Computed properties of LiH3Si2O6 (Fdd2)

This crystal was derived from NaH3Si2O6 (Fdd2) by replacing Na by Li.

The geometry is from r2SCAN (500 eV cutoff) under symmetry constraints. Single-point runs followed with the hybrid HSE06. Values from PBEsol follow a separate relaxation.

Computing times, on virtual CPUs of a shared AMD EPYC server
Method | k-points | One run
r2SCAN | 3×3×3 | 2.3 min on 1 CPU
PBEsol | 3×3×3 | 1.8 min on 1 CPU
r2SCAN+D3(BJ) | 3×3×3 | 82 s on 1 CPU
HSE06 | 2×2×2 | 53 s on 2 CPUs
DD-r2SCANH | 2×2×2 | 1.7 min on 2 CPUs
One run is the wall time to compute the 48-atom cell from scratch, at fixed geometry with those k-points, plus any analysis of its bands, orbitals and charges, which differs between methods. One run of DD-r2SCANH leaves out the run for its permittivity.

data_LiH3Si2O6
_symmetry_space_group_name_H-M 'Fdd2'
_symmetry_Int_Tables_number 43
_cell_length_a 15.157
_cell_length_b 18.145
_cell_length_c 6.916
_cell_angle_alpha 90
_cell_angle_beta 90
_cell_angle_gamma 90
loop_
_atom_site_label
_atom_site_fract_x
_atom_site_fract_y
_atom_site_fract_z
H1 0.0193 0.1127 0.7406
H2 0.006 0.1082 0.5185
H3 0.1559 0.3302 0.2022
O1 0.1851 0.1695 0.4227
O2 0.1514 0.0307 0.319
O3 0.0083 0.0778 0.634
O4 0.3033 0.0942 0.2094
O5 0.1324 0.2776 0.1867
O6 0.0182 0.1855 0.3343
Li1 0.3989 0.0158 0.1732
Si1 0.1099 0.2298 0.3771
Si2 0.2296 0.0902 0.3726

Property | r2SCAN | HSE06 | PBEsol
Band gap (eV) | 6.07 | 7.21 | 5.37
Formation energy (eV/atom) | −2.193 | n/a | −2.124
Volume per atom (Å³) | 9.91 | n/a | 9.96
Mean static permittivity | 5.6 | n/a | 6.2
Bulk modulus (GPa) | n/a | n/a | 36

In r2SCAN the valence edge is mainly O p. The hybrid DD-r2SCANH in a DFT program disagrees on the band gap, giving 9.86 eV.

At 0 K, r2SCAN finds no imaginary vibration at the zone centre.